Relaxed structures: LaRuNiGa2

Films of LaRuNiGa2 with (100) faces were cut to different thicknesses. Each has the bulk's composition, and bare surfaces. Indices refer to the conventional cell of the ordered crystal (P4/nmm). The in-plane lattice was held at the bulk's, and all atoms relaxed.

LaRuNiGa2 (P4/nmm), relaxed in PBEsol:
{"group": "P4/nmm", "origin": 2, "cell": {"a": 4.342, "c": 9.376}, "sites": [["Ga", "2b", 0.25, 0.75, 0.5], ["Ga", "2c", 0.25, 0.25, 0.1327], ["La", "2c", 0.25, 0.25, 0.7697], ["Ni", "2c", 0.25, 0.25, 0.3882], ["Ru", "2a", 0.25, 0.75, 0]]}

LaRuNiGa2 (P4/nmm), relaxed in r2SCAN+rVV10:
{"group": "P4/nmm", "origin": 2, "cell": {"a": 4.382, "c": 9.337}, "sites": [["Ga", "2b", 0.25, 0.75, 0.5], ["Ga", "2c", 0.25, 0.25, 0.131], ["La", "2c", 0.25, 0.25, 0.7709], ["Ni", "2c", 0.25, 0.25, 0.3902], ["Ru", "2a", 0.25, 0.75, 0]]}

The (100) surface of LaRuNiGa2 (P4/nmm), 4.3 Å film, relaxed in r2SCAN:
10
Lattice="4.4072 0 0 0 9.3479 0 0 0 15.1719" pbc="T T F"
La 0 8.084 5.977
Ga 2.204 3.24 6.636
Ga 0 1.762 6.689
Ru 2.204 0.585 6.793
Ni 0 4.044 7.394
Ni 2.204 5.304 7.778
Ru 0 8.763 8.379
Ga 0 6.108 8.536
Ga 2.204 7.586 8.483
La 2.204 1.264 9.195

The (100) surface of LaRuNiGa2 (P4/nmm), 4.3 Å film, relaxed in PBEsol:
10
Lattice="4.3423 0 0 0 9.3767 0 0 0 15.1719" pbc="T T F"
La 0 8.124 5.98
Ga 0 1.755 6.711
Ga 2.171 3.237 6.658
Ru 2.171 0.553 6.781
Ni 0 4.041 7.425
Ni 2.171 5.336 7.747
Ru 0 8.823 8.391
Ga 0 6.14 8.514
Ga 2.171 7.622 8.461
La 2.171 1.253 9.192

The (100) surface of LaRuNiGa2 (P4/nmm), 4.3 Å film, relaxed in r2SCAN+rVV10:
10
Lattice="4.3814 0 0 0 9.3384 0 0 0 15.1719" pbc="T T F"
La 0 8.063 5.984
Ga 2.191 3.236 6.629
Ga 0 1.759 6.682
Ru 2.191 0.575 6.787
Ni 0 4.038 7.399
Ni 2.191 5.301 7.773
Ru 0 8.763 8.385
Ga 0 6.102 8.543
Ga 2.191 7.579 8.49
La 2.191 1.275 9.188

The (100) surface of LaRuNiGa2 (P4/nmm), 6.5 Å film, relaxed in r2SCAN:
15
Lattice="4.4072 0 0 0 9.3479 0 0 0 17.3438" pbc="T T F"
Ga 0 1.234 6.321
Ru 2.204 0.09 6.602
Ni 0 3.588 6.606
Ga 2.204 4.531 6.582
La 0 7.34 6.579
La 2.204 2.053 8.672
Ga 0 4.693 8.672
Ni 2.204 5.744 8.672
Ga 2.204 8.104 8.672
Ru 0 9.323 8.672
Ru 2.204 0.09 10.742
Ni 0 3.588 10.738
Ga 2.204 4.531 10.762
La 0 7.34 10.765
Ga 0 1.234 11.023

The (100) surface of LaRuNiGa2 (P4/nmm), 6.5 Å film, relaxed in PBEsol:
15
Lattice="4.3423 0 0 0 9.3767 0 0 0 17.3438" pbc="T T F"
Ga 0 1.237 6.315
Ru 2.171 0.068 6.617
Ni 0 3.574 6.63
Ga 2.171 4.541 6.603
La 0 7.38 6.603
La 2.171 2.068 8.672
Ga 0 4.724 8.672
Ni 2.171 5.788 8.672
Ga 2.171 8.122 8.672
Ru 0 9.375 8.672
Ru 2.171 0.068 10.726
Ni 0 3.574 10.713
Ga 2.171 4.541 10.741
La 0 7.38 10.741
Ga 0 1.237 11.029

The (100) surface of LaRuNiGa2 (P4/nmm), 6.5 Å film, relaxed in r2SCAN+rVV10:
15
Lattice="4.3814 0 0 0 9.3384 0 0 0 17.3438" pbc="T T F"
Ga 0 1.234 6.323
Ru 2.191 0.079 6.599
Ni 0 3.58 6.612
Ga 2.191 4.532 6.59
La 0 7.326 6.581
La 2.191 2.056 8.672
Ga 0 4.689 8.672
Ni 2.191 5.746 8.672
Ga 2.191 8.097 8.672
Ru 0 9.325 8.672
Ru 2.191 0.079 10.745
Ni 0 3.58 10.732
Ga 2.191 4.532 10.754
La 0 7.326 10.763
Ga 0 1.234 11.021

The (100) surface of LaRuNiGa2 (P4/nmm), 8.7 Å film, relaxed in r2SCAN:
20
Lattice="4.4072 0 0 0 9.3479 0 0 0 19.5157" pbc="T T F"
Ga 0 1.364 6.344
Ga 2.204 4.399 6.274
Ru 2.204 0.107 6.561
La 0 7.355 6.557
Ni 0 3.779 6.816
Ni 2.204 5.615 8.337
Ru 0 0.007 8.646
La 2.204 2.063 8.595
Ga 2.204 8.081 8.646
Ga 0 4.725 8.92
Ga 2.204 4.623 10.596
Ga 0 1.267 10.869
La 0 7.285 10.92
Ru 2.204 9.341 10.87
Ni 0 3.733 11.178
Ni 2.204 5.569 12.699
La 2.204 1.992 12.959
Ru 0 9.241 12.955
Ga 0 4.949 13.242
Ga 2.204 7.984 13.172

The (100) surface of LaRuNiGa2 (P4/nmm), 8.7 Å film, relaxed in PBEsol:
20
Lattice="4.3423 0 0 0 9.3767 0 0 0 19.5157" pbc="T T F"
Ga 0 1.312 6.34
Ga 2.171 4.405 6.319
Ru 2.171 0.033 6.616
La 0 7.344 6.612
Ni 0 3.697 6.855
Ni 2.171 5.66 8.352
La 2.171 2.066 8.576
Ga 2.171 8.067 8.702
Ru 0 9.367 8.656
Ga 0 4.737 8.928
Ga 2.171 4.639 10.588
Ga 0 1.31 10.813
Ru 2.171 0.01 10.86
La 0 7.311 10.94
Ni 0 3.717 11.164
Ni 2.171 5.68 12.661
La 2.171 2.032 12.903
Ru 0 9.343 12.899
Ga 0 4.971 13.196
Ga 2.171 8.065 13.175

The (100) surface of LaRuNiGa2 (P4/nmm), 8.7 Å film, relaxed in r2SCAN+rVV10:
20
Lattice="4.3814 0 0 0 9.3384 0 0 0 19.5157" pbc="T T F"
Ga 2.191 4.388 6.276
Ga 0 1.358 6.35
Ru 2.191 0.092 6.568
La 0 7.335 6.561
Ni 0 3.765 6.834
Ni 2.191 5.61 8.333
La 2.191 2.063 8.601
Ru 0 0.009 8.651
Ga 2.191 8.064 8.652
Ga 0 4.719 8.929
Ga 2.191 4.62 10.587
Ga 0 1.274 10.863
La 0 7.275 10.915
Ru 2.191 9.33 10.864
Ni 0 3.728 11.183
Ni 2.191 5.574 12.682
Ru 0 9.246 12.948
La 2.191 2.003 12.955
Ga 0 4.95 13.239
Ga 2.191 7.981 13.166
